Relaxed structures: CaMnP2O7

In CaMnP2O7, one O atom in 28 (site 7 of 7) was replaced by N, F or Cl. All runs used one cell of 44 atoms, in which the atoms and the lattice relaxed.

CaMnP2O7 (P-1), spin-polarized, relaxed in PBEsol:
{"group": "P-1", "cell": {"a": 6.507, "b": 6.578, "c": 6.689, "alpha": 65.96, "beta": 86.99, "gamma": 82.82}, "sites": [["Ca", "2i", 0.1359, 0.2342, 0.3235], ["Mn", "2i", 0.3489, 0.3953, 0.7351], ["O", "2i", 0.0209, 0.3889, 0.7942], ["O", "2i", 0.0704, 0.8852, 0.3606], ["O", "2i", 0.2314, 0.9026, 0.017], ["O", "2i", 0.2525, 0.7064, 0.7614], ["O", "2i", 0.329, 0.5547, 0.3616], ["O", "2i", 0.366, 0.1013, 0.6468], ["O", "2i", 0.4178, 0.2443, 0.0826], ["P", "2i", 0.1474, 0.7348, 0.2453], ["P", "2i", 0.3659, 0.8623, 0.8217]]}

CaMnP2O7 (P-1), spin-polarized, relaxed in HSE06:
{"group": "P-1", "cell": {"a": 6.552, "b": 6.616, "c": 6.761, "alpha": 65.9, "beta": 86.63, "gamma": 82.74}, "sites": [["Ca", "2i", 0.1392, 0.2294, 0.329], ["Mn", "2i", 0.3473, 0.3962, 0.7359], ["O", "2i", 0.0162, 0.3918, 0.7872], ["O", "2i", 0.0738, 0.8823, 0.3594], ["O", "2i", 0.2332, 0.8943, 0.0213], ["O", "2i", 0.254, 0.7085, 0.7636], ["O", "2i", 0.3286, 0.556, 0.3628], ["O", "2i", 0.3637, 0.0969, 0.655], ["O", "2i", 0.4205, 0.2433, 0.0844], ["P", "2i", 0.1497, 0.7318, 0.2477], ["P", "2i", 0.365, 0.8603, 0.8257]]}

CaMnP2O7 (P-1), spin-polarized, relaxed in HISS:
{"group": "P-1", "cell": {"a": 6.53, "b": 6.6, "c": 6.711, "alpha": 65.81, "beta": 86.72, "gamma": 82.78}, "sites": [["Ca", "2i", 0.1364, 0.231, 0.3254], ["Mn", "2i", 0.3478, 0.3965, 0.7345], ["O", "2i", 0.0171, 0.3891, 0.7903], ["O", "2i", 0.0724, 0.8827, 0.3581], ["O", "2i", 0.2327, 0.8947, 0.0191], ["O", "2i", 0.2545, 0.7095, 0.7621], ["O", "2i", 0.3267, 0.5581, 0.3617], ["O", "2i", 0.3633, 0.0978, 0.652], ["O", "2i", 0.4217, 0.2414, 0.0853], ["P", "2i", 0.1484, 0.7336, 0.2457], ["P", "2i", 0.3647, 0.8619, 0.8233]]}

N substituting for O (site 7 of 7) in CaMnP2O7 (P-1), 1 in 28, spin-polarized, relaxed in PBEsol:
44
Lattice="-0.5068 3.9452 -5.9741 5.8001 -2.6235 -5.8713 -6.9003 -6.5346 -0.019" pbc="T T T"
Ca -0.433 -2.667 -10.48
P 4.444 0.462 -10.256
O -1.286 -5.416 -9.531
Mn 1.235 0.595 -9.496
O 3.355 0.123 -9.205
O 1.078 -1.44 -8.604
Mn 3.239 -1.903 -8.3
O -1.181 -2.444 -8.235
O 0.701 -5.046 -7.712
O 0.915 1.559 -7.568
P 0.014 -1.78 -7.533
O -3.799 -3.696 -7.387
Ca -2.002 -5.211 -7.282
O 2.875 -3.783 -7.337
P -5.156 -4.02 -6.752
P 1.524 -4.192 -6.739
O -5.976 -2.636 -6.667
O -0.373 -0.611 -6.659
O -0.734 -7.027 -6.622
O 0.674 -2.824 -6.525
O -3.217 -0.634 -6.55
O 3.347 -0.514 -6.501
O -2.133 -2.512 -5.376
O 1.626 -4.735 -5.321
O -5.018 -4.426 -5.268
O 4.303 -2.449 -5.311
O -0.951 1.924 -5.266
O -1.164 -4.724 -5.182
P -3.08 -1.19 -5.111
P 3.488 -1.059 -5.079
Ca 0.302 0.07 -4.596
N -4.455 -1.653 -4.463
O 2.132 -1.442 -4.453
P -1.537 -3.537 -4.327
O -2.552 -6.773 -4.153
O -2.191 -0.286 -4.243
Mn -4.833 -3.244 -3.627
O -0.35 -2.899 -3.579
O -2.622 -3.822 -3.252
O -5.049 -5.128 -2.728
O -0.396 0.358 -2.393
Mn -2.809 -5.785 -2.325
P -6.124 -5.519 -1.675
Ca -1.186 -2.749 -1.346

N substituting for O (site 7 of 7) in CaMnP2O7 (P-1), 1 in 28, spin-polarized, relaxed in HSE06:
44
Lattice="-0.4816 4.0183 -5.9912 5.8144 -2.6359 -5.8899 -6.9738 -6.7017 -0.014" pbc="T T T"
Ca -0.381 -2.622 -10.546
P 4.467 0.478 -10.267
O -1.33 -5.628 -9.524
Mn 1.236 0.628 -9.508
O 3.377 0.144 -9.236
O 1.105 -1.441 -8.604
O -1.168 -2.367 -8.303
Mn 3.265 -1.936 -8.324
O 0.703 -5.109 -7.734
P 0.027 -1.78 -7.568
O 0.955 1.618 -7.575
O -3.844 -3.81 -7.394
Ca -2.119 -5.434 -7.27
O 2.85 -3.84 -7.338
P 1.491 -4.231 -6.775
P -5.206 -4.108 -6.783
O -6.011 -2.729 -6.755
O -0.329 -0.632 -6.668
O -0.729 -7.185 -6.641
O 0.641 -2.876 -6.602
O -3.221 -0.7 -6.532
O 3.381 -0.569 -6.493
O 1.572 -4.763 -5.362
O -5.089 -4.49 -5.304
O -2.144 -2.556 -5.335
O 4.328 -2.471 -5.268
O -0.982 1.965 -5.276
O -1.265 -4.805 -5.204
P -3.092 -1.251 -5.102
P 3.513 -1.094 -5.074
Ca 0.386 0.168 -4.655
N -4.48 -1.707 -4.486
O 2.156 -1.457 -4.468
P -1.603 -3.634 -4.328
O -2.23 -0.327 -4.253
O -2.622 -6.945 -4.173
Mn -4.859 -3.305 -3.635
O -0.418 -3.08 -3.541
O -2.713 -3.911 -3.295
O -5.078 -5.231 -2.721
O -0.35 0.458 -2.445
Mn -2.861 -5.932 -2.331
P -6.154 -5.642 -1.697
Ca -1.276 -2.882 -1.301

N substituting for O (site 7 of 7) in CaMnP2O7 (P-1), 1 in 28, spin-polarized, relaxed in HISS:
44
Lattice="-0.4867 3.9706 -5.9708 5.7856 -2.6417 -5.8872 -6.9145 -6.6283 -0.0286" pbc="T T T"
Ca -0.403 -2.656 -10.517
P 4.452 0.448 -10.262
O -1.289 -5.579 -9.549
Mn 1.234 0.588 -9.488
O 3.377 0.117 -9.229
O 1.088 -1.458 -8.584
O -1.162 -2.405 -8.266
Mn 3.247 -1.941 -8.315
O 0.707 -5.088 -7.726
O 0.932 1.582 -7.551
P 0.025 -1.801 -7.547
O -3.817 -3.794 -7.385
Ca -2.05 -5.357 -7.288
O 2.841 -3.839 -7.325
P 1.493 -4.231 -6.761
P -5.167 -4.089 -6.768
O -5.96 -2.713 -6.747
O -0.338 -0.655 -6.664
O -0.719 -7.143 -6.643
O 0.653 -2.88 -6.59
O -3.198 -0.682 -6.525
O 3.365 -0.567 -6.488
O 1.576 -4.76 -5.358
O -5.046 -4.467 -5.3
O -2.134 -2.535 -5.341
O 4.309 -2.461 -5.269
O -0.967 1.945 -5.262
O -1.232 -4.765 -5.203
P -3.073 -1.234 -5.107
P 3.498 -1.092 -5.08
Ca 0.334 0.104 -4.629
N -4.441 -1.692 -4.482
O 2.151 -1.457 -4.474
P -1.579 -3.598 -4.343
O -2.205 -0.33 -4.254
O -2.584 -6.885 -4.188
Mn -4.816 -3.284 -3.633
O -0.404 -3.031 -3.569
O -2.678 -3.877 -3.313
O -5.046 -5.168 -2.714
O -0.354 0.433 -2.416
Mn -2.833 -5.875 -2.339
P -6.109 -5.587 -1.692
Ca -1.225 -2.827 -1.322

F substituting for O (site 7 of 7) in CaMnP2O7 (P-1), 1 in 28, spin-polarized, relaxed in PBEsol:
44
Lattice="-0.5342 4.0026 -6.0691 5.7297 -2.6525 -5.9284 -6.7504 -6.5293 0.0101" pbc="T T T"
Ca -0.601 -2.467 -10.601
P 4.422 0.547 -10.423
O -1.17 -5.146 -9.828
Mn 1.214 0.645 -9.68
O 3.393 0.225 -9.305
O 1.095 -1.323 -8.685
O -1.183 -2.246 -8.343
Mn 3.34 -1.793 -8.304
O 0.55 -4.989 -7.755
O 0.904 1.626 -7.786
P 0.029 -1.641 -7.608
Ca -1.848 -5.346 -7.454
O 2.775 -3.786 -7.484
O -3.6 -3.789 -7.421
P -4.957 -4.143 -6.8
P 1.434 -4.146 -6.836
O -0.35 -0.496 -6.691
O -0.575 -7.235 -6.619
O 0.636 -2.74 -6.627
O 3.349 -0.541 -6.596
O -3.127 -0.44 -6.641
O -5.692 -2.713 -6.524
O -4.867 -4.715 -5.38
O 1.552 -4.668 -5.397
O 4.177 -2.517 -5.395
O -2.342 -2.424 -5.357
O -0.921 2.017 -5.356
O -1.288 -4.637 -5.313
P -2.851 -0.941 -5.259
P 3.44 -1.095 -5.17
F -4.29 -1.15 -4.574
Ca 0.343 0.143 -4.552
O 2.081 -1.435 -4.549
P -1.651 -3.521 -4.362
O -2.066 -0.161 -4.252
O -2.425 -6.82 -4.219
O -0.434 -2.862 -3.696
Mn -5.102 -3.619 -3.511
O -2.7 -3.858 -3.298
O -4.868 -5.541 -2.627
Mn -2.76 -5.862 -2.361
O -0.344 -0.074 -2.128
P -5.931 -5.796 -1.517
Ca -0.998 -2.473 -1.439

F substituting for O (site 7 of 7) in CaMnP2O7 (P-1), 1 in 28, spin-polarized, relaxed in HSE06:
44
Lattice="-0.5265 4.0311 -6.1218 5.8059 -2.6444 -5.9761 -6.8344 -6.5583 0.0376" pbc="T T T"
Ca -0.63 -2.529 -10.664
P 4.48 0.588 -10.508
O -1.223 -5.083 -9.939
Mn 1.25 0.694 -9.778
O 3.494 0.226 -9.377
O 1.102 -1.309 -8.75
O -1.151 -2.263 -8.388
Mn 3.342 -1.811 -8.36
O 0.568 -4.96 -7.793
O 0.954 1.656 -7.85
P 0.049 -1.638 -7.677
O 2.79 -3.781 -7.555
Ca -1.856 -5.346 -7.468
O -3.655 -3.793 -7.437
P 1.458 -4.127 -6.894
P -5.019 -4.127 -6.841
O -0.34 -0.497 -6.778
O -0.558 -7.259 -6.653
O 0.686 -2.717 -6.709
O -5.759 -2.712 -6.61
O 3.409 -0.559 -6.63
O -3.155 -0.521 -6.631
O 1.595 -4.633 -5.47
O -4.949 -4.688 -5.431
O 4.17 -2.518 -5.384
O -0.955 2.076 -5.418
O -1.261 -4.635 -5.305
O -2.367 -2.455 -5.3
P -2.887 -0.989 -5.253
P 3.475 -1.084 -5.205
O 2.115 -1.383 -4.594
F -4.309 -1.181 -4.571
Ca 0.335 0.18 -4.618
P -1.603 -3.528 -4.352
O -2.107 -0.171 -4.289
O -2.48 -6.833 -4.247
O -0.389 -2.828 -3.753
Mn -5.282 -3.64 -3.516
O -2.564 -3.885 -3.237
O -4.901 -5.533 -2.598
Mn -2.775 -5.893 -2.335
O -0.323 -0.02 -2.166
P -5.986 -5.795 -1.533
Ca -0.999 -2.473 -1.463

F substituting for O (site 7 of 7) in CaMnP2O7 (P-1), 1 in 28, spin-polarized, relaxed in HISS:
44
Lattice="-0.525 3.9948 -6.0998 5.787 -2.6346 -5.9637 -6.8095 -6.5105 0.0295" pbc="T T T"
Ca -0.649 -2.562 -10.636
P 4.473 0.584 -10.493
O -1.213 -5.035 -9.946
Mn 1.246 0.672 -9.748
O 3.509 0.216 -9.359
O 1.109 -1.301 -8.694
O -1.138 -2.251 -8.366
Mn 3.325 -1.807 -8.341
O 0.572 -4.944 -7.768
O 0.959 1.625 -7.822
P 0.05 -1.636 -7.645
Ca -1.838 -5.315 -7.458
O 2.774 -3.766 -7.527
O -3.642 -3.779 -7.412
P 1.451 -4.116 -6.87
P -4.996 -4.12 -6.821
O -0.564 -7.228 -6.652
O 0.676 -2.719 -6.691
O -0.349 -0.507 -6.749
O -5.74 -2.716 -6.595
O -3.144 -0.516 -6.616
O 3.398 -0.548 -6.617
O 1.592 -4.618 -5.454
O -4.926 -4.678 -5.42
O 4.15 -2.496 -5.373
O -0.94 2.067 -5.407
O -1.249 -4.606 -5.297
O -2.36 -2.435 -5.282
P 3.455 -1.073 -5.202
P -2.881 -0.979 -5.244
O 2.103 -1.377 -4.598
F -4.297 -1.174 -4.57
Ca 0.323 0.167 -4.595
P -1.589 -3.503 -4.353
O -2.111 -0.165 -4.283
O -2.484 -6.784 -4.248
O -0.383 -2.8 -3.763
Mn -5.253 -3.614 -3.516
O -2.535 -3.858 -3.237
O -4.887 -5.505 -2.587
Mn -2.764 -5.849 -2.336
O -0.321 -0.028 -2.158
P -5.964 -5.769 -1.53
Ca -0.996 -2.459 -1.467

Cl substituting for O (site 7 of 7) in CaMnP2O7 (P-1), 1 in 28, spin-polarized, relaxed in PBEsol:
44
Lattice="-0.2267 4.376 -6.0353 5.8086 -2.4068 -5.8581 -7.2786 -7.3626 0.2506" pbc="T T T"
P 4.567 0.805 -10.06
Cl 0.814 -4.268 -9.837
O 3.398 0.498 -9.099
O -1.515 -6.221 -8.905
O 1.367 -1.327 -8.66
O -1.037 -1.868 -8.584
Mn 3.402 -1.829 -8.27
P 0.187 -1.587 -7.7
O 0.848 2.019 -7.628
O 2.854 -3.735 -7.331
O 0.888 -5.421 -7.144
O -4.075 -4.416 -7.104
Ca -2.64 -6.133 -6.766
O 0.49 -2.905 -6.836
P 1.527 -4.12 -6.66
O -2.816 -0.571 -6.68
O -0.035 -0.477 -6.689
P -5.45 -4.549 -6.49
O 3.385 -0.691 -6.478
O -6.089 -3.072 -6.363
O -0.844 -7.525 -6.238
O -1.474 -4.856 -5.258
O -2.403 -2.568 -5.297
P -2.861 -0.984 -5.175
O -0.968 2.128 -5.225
O 1.664 -4.29 -5.138
O -5.428 -5.081 -5.045
P 3.493 -0.984 -4.973
O 4.435 -2.282 -4.9
Ca 0.328 -6.202 -4.764
Ca 0.503 0.373 -4.615
O 2.129 -1.342 -4.361
P -1.836 -3.71 -4.326
O -1.809 -0.336 -4.247
O -3.086 -7.187 -4.039
O -0.621 -3.174 -3.549
Mn 1.604 -3.179 -3.412
O -2.927 -4.108 -3.299
Mn -5.241 -3.957 -3.141
Mn -2.882 -6.062 -2.375
O -0.221 0.602 -2.385
O -5.138 -5.936 -2.269
P -6.307 -6.273 -1.298
Ca -1.244 -3.015 -1.314

Cl substituting for O (site 7 of 7) in CaMnP2O7 (P-1), 1 in 28, spin-polarized, relaxed in HSE06:
44
Lattice="-0.2533 4.363 -6.0631 5.8403 -2.4528 -5.899 -7.3345 -7.3866 0.1885" pbc="T T T"
P 4.585 0.752 -10.13
Cl 0.708 -4.229 -9.985
O 3.431 0.422 -9.171
O -1.566 -6.272 -9.061
O 1.314 -1.312 -8.725
O -1.076 -1.906 -8.609
Mn 3.402 -1.839 -8.322
P 0.155 -1.615 -7.767
O 0.857 2.009 -7.692
O 2.843 -3.786 -7.406
O 0.868 -5.424 -7.237
O -4.15 -4.418 -7.225
Ca -2.673 -6.158 -6.893
O 0.513 -2.923 -6.933
P 1.517 -4.149 -6.745
O -2.855 -0.615 -6.662
O -0.06 -0.522 -6.746
P -5.52 -4.577 -6.618
O -6.182 -3.121 -6.486
O 3.429 -0.717 -6.491
O -0.874 -7.596 -6.388
O -1.547 -4.904 -5.305
O -2.419 -2.622 -5.299
O -5.477 -5.124 -5.194
O 1.643 -4.318 -5.234
P -2.82 -1.062 -5.199
O -0.982 2.118 -5.238
P 3.522 -1.038 -5.002
Ca 0.268 -6.227 -4.875
O 4.423 -2.353 -4.941
Ca 0.519 0.342 -4.663
O 2.155 -1.381 -4.416
P -1.884 -3.79 -4.344
O -1.817 -0.384 -4.277
O -3.105 -7.311 -4.096
O -0.677 -3.28 -3.568
O -2.989 -4.178 -3.361
Mn 1.624 -3.26 -3.448
Mn -5.249 -3.987 -3.242
Mn -2.949 -6.201 -2.378
O -0.209 0.6 -2.41
O -5.189 -5.985 -2.324
P -6.367 -6.306 -1.381
Ca -1.24 -3.013 -1.308

Cl substituting for O (site 7 of 7) in CaMnP2O7 (P-1), 1 in 28, spin-polarized, relaxed in HISS:
44
Lattice="-0.2666 4.3304 -6.0328 5.807 -2.4592 -5.8733 -7.2965 -7.3465 0.1592" pbc="T T T"
P 4.558 0.724 -10.088
Cl 0.662 -4.218 -9.959
O -1.562 -6.27 -9.052
O 3.411 0.39 -9.135
O 1.278 -1.31 -8.702
O -1.097 -1.914 -8.57
Mn 3.376 -1.838 -8.301
P 0.133 -1.624 -7.744
O 0.856 1.979 -7.652
O 2.821 -3.789 -7.398
O 0.856 -5.414 -7.221
O -4.141 -4.373 -7.226
Ca -2.67 -6.133 -6.887
O 0.511 -2.926 -6.929
P 1.504 -4.148 -6.735
O -0.077 -0.542 -6.723
P -5.499 -4.557 -6.615
O -2.86 -0.616 -6.632
O -6.181 -3.124 -6.479
O 3.4 -0.735 -6.465
O -0.89 -7.578 -6.384
O -1.554 -4.882 -5.304
O -2.411 -2.607 -5.267
O -5.435 -5.11 -5.204
O 1.637 -4.311 -5.234
P -2.795 -1.06 -5.183
O -0.975 2.107 -5.22
P 3.498 -1.048 -4.983
Ca 0.251 -6.206 -4.877
O 4.4 -2.351 -4.909
Ca 0.515 0.326 -4.646
O 2.141 -1.394 -4.398
P -1.882 -3.784 -4.336
O -1.797 -0.382 -4.276
O -3.103 -7.28 -4.114
O -0.677 -3.29 -3.565
O -2.981 -4.171 -3.363
Mn 1.611 -3.28 -3.435
Mn -5.211 -3.979 -3.248
Mn -2.954 -6.211 -2.366
O -0.215 0.593 -2.395
O -5.169 -5.964 -2.321
P -6.348 -6.277 -1.392
Ca -1.228 -2.997 -1.309
